Relaxed structures: Ba2MnS3

One point defect at a time was put into Ba2MnS3: Mn vacancy; Ba vacancy (10-fold site); H interstitial. The perfect cell has 48 atoms. Its lattice was held, and the atoms relaxed.

Ba2MnS3 (Pnma), spin-polarized, not the ground state, relaxed in r2SCAN:
{"group": "Pnma", "cell": {"a": 8.855, "b": 4.333, "c": 17.17}, "sites": [["Ba", "4c", 0.0818, 0.75, 0.2138], ["Ba", "4c", 0.242, 0.75, 0.9562], ["Mn", "4c", 0.1274, 0.75, 0.6329], ["S", "4c", 0.0033, 0.25, 0.6009], ["S", "4c", 0.1292, 0.25, 0.0726], ["S", "4c", 0.1797, 0.75, 0.7706]]}

Ba2MnS3 (Pnma), spin-polarized, not the ground state, relaxed in PBEsol:
{"group": "Pnma", "cell": {"a": 8.672, "b": 4.268, "c": 16.826}, "sites": [["Ba", "4c", 0.0812, 0.75, 0.2134], ["Ba", "4c", 0.2455, 0.75, 0.9563], ["Mn", "4c", 0.1291, 0.75, 0.6334], ["S", "4c", 0.0063, 0.25, 0.6015], ["S", "4c", 0.1278, 0.25, 0.0727], ["S", "4c", 0.181, 0.75, 0.7708]]}

A neutral Mn vacancy in Ba2MnS3 (Pnma), 48-atom cell, spin-polarized, not the ground state, relaxed in r2SCAN:
47
Lattice="0 -8.6662 0 8.8554 0 0 0 4.3331 17.1699" pbc="T T T"
Ba 2.23 -7.583 0.78
Ba 2.053 -3.25 0.775
S 7.966 -7.583 1.146
S 7.621 -3.25 1.285
S 4.423 -5.108 1.69
S 4.423 -1.392 1.69
Mn 5.536 -3.25 2.268
Ba 8.035 -5.553 3.626
Ba 8.035 -0.946 3.626
S 1.516 -3.25 3.941
S 1.618 -7.583 3.96
S 6.029 -3.25 4.541
Ba 3.743 -5.455 4.864
Ba 3.743 -1.044 4.864
S 6.056 1.083 4.866
Mn 1.151 -3.25 6.263
Mn 1.123 1.083 6.306
S 0.06 -5.4 6.855
S 0.06 -1.1 6.855
S 3.312 -3.25 7.289
S 3.242 1.083 7.371
Ba 6.593 -3.25 7.815
Ba 6.583 1.083 7.856
Ba 2.28 -5.403 9.321
Ba 2.28 -1.097 9.321
S 5.574 -5.389 9.845
S 5.574 -1.111 9.845
S 8.816 -3.25 10.334
S 8.819 1.083 10.355
Mn 7.72 -5.412 10.887
Mn 7.72 -1.088 10.887
Ba 5.148 -3.25 12.261
Ba 5.151 1.083 12.251
S 2.833 -5.41 12.527
S 2.833 -1.089 12.527
S 7.257 -1.088 13.246
S 7.257 3.255 13.246
Ba 0.718 -3.25 13.521
Ba 0.714 1.083 13.511
Mn 3.301 -1.062 14.879
Mn 3.301 3.228 14.879
S 4.37 -3.25 15.438
S 4.38 1.083 15.38
S 1.174 -1.08 15.907
S 1.174 3.247 15.907
Ba 6.708 -1.152 16.489
Ba 6.708 3.319 16.489

A neutral Mn vacancy in Ba2MnS3 (Pnma), 48-atom cell, spin-polarized, not the ground state, relaxed in PBEsol:
47
Lattice="0 -8.5353 0 8.6722 0 0 0 4.2676 16.8258" pbc="T T T"
Ba 2.245 -7.468 0.778
Ba 2.088 -3.201 0.764
S 7.835 -7.468 1.11
S 7.473 -3.201 1.258
S 4.396 -5.092 1.683
S 4.396 -1.309 1.683
Mn 5.436 -3.201 2.222
Ba 7.837 -5.47 3.536
Ba 7.837 -0.932 3.536
S 1.557 -7.468 3.885
S 1.456 -3.201 3.859
S 5.867 -3.201 4.444
Ba 3.641 -5.375 4.771
Ba 3.641 -1.027 4.771
S 5.913 1.067 4.773
Mn 1.131 -3.201 6.134
Mn 1.089 1.067 6.171
S 0.071 -5.312 6.7
S 0.071 -1.089 6.7
S 3.242 -3.201 7.132
S 3.163 1.067 7.216
Ba 6.474 -3.201 7.65
Ba 6.464 1.067 7.704
Ba 2.198 -5.32 9.134
Ba 2.198 -1.081 9.134
S 5.447 -5.306 9.653
S 5.447 -1.095 9.653
S 8.602 -3.201 10.133
S 8.614 1.067 10.155
Mn 7.549 -5.331 10.674
Mn 7.549 -1.07 10.674
Ba 5.049 -3.201 12.011
Ba 5.049 1.067 12.003
S 2.774 -5.33 12.278
S 2.774 -1.071 12.278
S 7.11 -1.07 12.983
S 7.11 3.204 12.983
Ba 0.709 1.067 13.25
Ba 0.713 -3.201 13.26
Mn 3.236 -1.047 14.578
Mn 3.236 3.181 14.578
S 4.269 -3.201 15.104
S 4.271 1.067 15.076
S 1.165 -1.06 15.59
S 1.165 3.194 15.59
Ba 6.56 -1.136 16.16
Ba 6.56 3.27 16.16

A neutral Ba vacancy (10-fold site) in Ba2MnS3 (Pnma), 48-atom cell, spin-polarized, not the ground state, relaxed in r2SCAN:
47
Lattice="0 -8.6662 0 8.8554 0 0 0 4.3331 17.1699" pbc="T T T"
Ba 2.132 -7.583 0.775
Ba 2.146 -3.25 0.752
S 7.708 -7.583 1.225
S 7.694 -3.25 1.247
S 4.449 -5.416 1.723
S 4.449 -1.083 1.723
Mn 5.559 -7.583 2.243
Mn 5.54 -3.25 2.29
Ba 8.128 -5.409 3.672
Ba 8.128 -1.091 3.672
S 1.655 -3.25 3.922
S 1.541 -7.583 3.995
S 6.009 1.083 4.536
S 6.018 -3.25 4.639
Ba 3.74 -5.459 4.977
Ba 3.74 -1.04 4.977
Mn 1.234 -3.25 6.268
Mn 1 1.083 6.35
S 0.232 -5.353 6.777
S 0.232 -1.146 6.777
S 3.062 1.083 7.346
S 3.325 -3.25 7.353
Ba 6.588 -3.25 7.858
Ba 2.301 -5.401 9.378
Ba 2.301 -1.099 9.378
S 5.554 -5.372 9.873
S 5.554 -1.128 9.873
S 8.78 -3.25 10.316
S 0.015 1.083 10.406
Mn 7.681 -5.475 10.806
Mn 7.681 -1.025 10.806
Ba 5.135 1.083 12.193
Ba 5.161 -3.25 12.26
S 2.824 -5.405 12.555
S 2.824 -1.095 12.555
S 7.264 -1.066 13.198
S 7.264 3.233 13.198
Ba 0.697 -3.25 13.484
Ba 0.723 1.083 13.512
Mn 3.285 -1.092 14.9
Mn 3.285 3.258 14.9
S 4.377 1.083 15.43
S 4.39 -3.25 15.461
S 1.133 -1.096 15.935
S 1.133 3.262 15.935
Ba 6.701 -1.076 16.399
Ba 6.701 3.242 16.399

A neutral Ba vacancy (10-fold site) in Ba2MnS3 (Pnma), 48-atom cell, spin-polarized, not the ground state, relaxed in PBEsol:
47
Lattice="0 -8.5353 0 8.6722 0 0 0 4.2676 16.8258" pbc="T T T"
Ba 2.132 -3.201 0.734
Ba 2.117 -7.468 0.756
S 7.562 -7.468 1.205
S 7.545 -3.201 1.226
S 4.379 -5.333 1.702
S 4.379 -1.069 1.702
Mn 5.456 -7.468 2.207
Mn 5.437 -3.201 2.249
Ba 7.957 -5.327 3.589
Ba 7.957 -1.074 3.589
S 1.625 -3.201 3.85
S 1.518 -7.468 3.914
S 5.893 -3.201 4.549
S 5.896 1.067 4.46
Ba 3.664 -5.378 4.881
Ba 3.664 -1.024 4.881
Mn 1.223 -3.201 6.135
Mn 1.01 1.067 6.206
S 0.265 -5.266 6.62
S 0.265 -1.136 6.62
S 3.261 -3.201 7.206
S 3.028 1.067 7.205
Ba 6.483 -3.201 7.701
Ba 2.219 -5.323 9.188
Ba 2.219 -1.078 9.188
S 5.443 -5.29 9.672
S 5.443 -1.112 9.672
S 8.574 -3.201 10.128
S 8.63 1.067 10.193
Mn 7.515 -5.379 10.608
Mn 7.515 -1.023 10.608
Ba 5.034 1.067 11.94
Ba 5.047 -3.201 12.009
S 2.758 -5.327 12.299
S 2.758 -1.074 12.299
S 7.105 -1.054 12.937
S 7.105 3.188 12.937
Ba 0.685 -3.201 13.228
Ba 0.703 1.067 13.245
Mn 3.204 -1.073 14.594
Mn 3.204 3.206 14.594
S 4.268 -3.201 15.14
S 4.263 1.067 15.106
S 1.099 -1.077 15.612
S 1.099 3.211 15.612
Ba 6.531 -1.062 16.075
Ba 6.531 3.196 16.075

A neutral H interstitial in Ba2MnS3 (Pnma), 48-atom cell, spin-polarized, not the ground state, relaxed in r2SCAN:
49
Lattice="0 -8.6662 0 8.8554 0 0 0 4.3331 17.1699" pbc="T T T"
Ba 2.139 -7.583 0.768
Ba 2.14 -3.25 0.766
S 7.709 -7.583 1.239
S 7.71 -3.25 1.249
S 4.463 -5.414 1.737
S 4.463 -1.086 1.737
Mn 5.561 -7.583 2.276
Mn 5.559 -3.25 2.28
Ba 8.134 -5.416 3.673
Ba 8.134 -1.084 3.673
S 1.586 -7.583 3.935
S 1.588 -3.25 3.952
S 6.026 -3.25 4.634
S 6.027 1.083 4.633
Ba 3.707 -5.412 4.918
Ba 3.707 -1.087 4.918
Mn 1.153 -3.25 6.328
Mn 1.136 1.083 6.296
S 0.043 -5.423 6.848
S 0.043 -1.076 6.848
S 3.302 -3.25 7.336
S 3.291 1.083 7.266
Ba 6.584 -3.25 7.813
Ba 6.545 1.083 7.834
Ba 2.308 -5.477 9.39
Ba 2.308 -1.022 9.39
S 5.598 -5.374 9.818
S 5.598 -1.126 9.818
S 8.706 1.083 10.337
S 8.774 -3.25 10.358
H 3.042 1.083 10.52
Mn 7.703 -5.412 10.879
Mn 7.703 -1.087 10.879
Ba 5.018 1.083 12.169
Ba 5.153 -3.25 12.279
S 2.819 -5.333 12.612
S 2.819 -1.166 12.612
S 7.24 -1.06 13.231
S 7.24 3.227 13.231
Ba 0.669 -3.25 13.535
Ba 0.74 1.083 13.459
Mn 3.289 -1.097 14.929
Mn 3.289 3.264 14.929
S 4.369 1.083 15.446
S 4.409 -3.25 15.493
S 1.134 -1.079 15.943
S 1.134 3.246 15.943
Ba 6.706 -1.073 16.411
Ba 6.706 3.24 16.411

A neutral H interstitial in Ba2MnS3 (Pnma), 48-atom cell, spin-polarized, not the ground state, relaxed in PBEsol:
49
Lattice="0 -8.5353 0 8.6722 0 0 0 4.2676 16.8258" pbc="T T T"
Ba 2.125 -7.468 0.749
Ba 2.127 -3.201 0.746
S 7.56 -7.468 1.217
S 7.563 -3.201 1.229
S 4.399 -5.332 1.711
S 4.399 -1.069 1.711
Mn 5.46 -7.468 2.237
Mn 5.459 -3.201 2.241
Ba 7.969 -5.335 3.594
Ba 7.969 -1.067 3.594
S 1.563 -7.468 3.858
S 1.563 -3.201 3.873
S 5.909 -3.201 4.543
S 5.908 1.067 4.542
Ba 3.632 -5.33 4.827
Ba 3.632 -1.071 4.827
Mn 1.143 -3.201 6.194
Mn 1.127 1.067 6.166
S 0.071 -5.342 6.704
S 0.071 -1.06 6.704
S 3.231 1.067 7.125
S 3.243 -3.201 7.186
Ba 6.476 -3.201 7.659
Ba 6.436 1.067 7.678
Ba 2.231 -5.395 9.207
Ba 2.231 -1.006 9.207
S 5.469 -5.293 9.623
S 5.469 -1.109 9.623
S 8.492 1.067 10.14
S 8.55 -3.201 10.165
H 2.963 1.067 10.313
Mn 7.527 -5.333 10.667
Mn 7.527 -1.069 10.667
Ba 4.912 1.067 11.923
Ba 5.05 -3.201 12.026
S 2.757 -5.244 12.353
S 2.757 -1.157 12.353
S 7.084 -1.036 12.963
S 7.084 3.17 12.963
Ba 0.736 1.067 13.184
Ba 0.651 -3.201 13.269
Mn 3.209 -1.084 14.621
Mn 3.209 3.217 14.621
S 4.252 1.067 15.125
S 4.297 -3.201 15.174
S 1.1 -1.062 15.618
S 1.1 3.196 15.618
Ba 6.539 -1.055 16.082
Ba 6.539 3.189 16.082
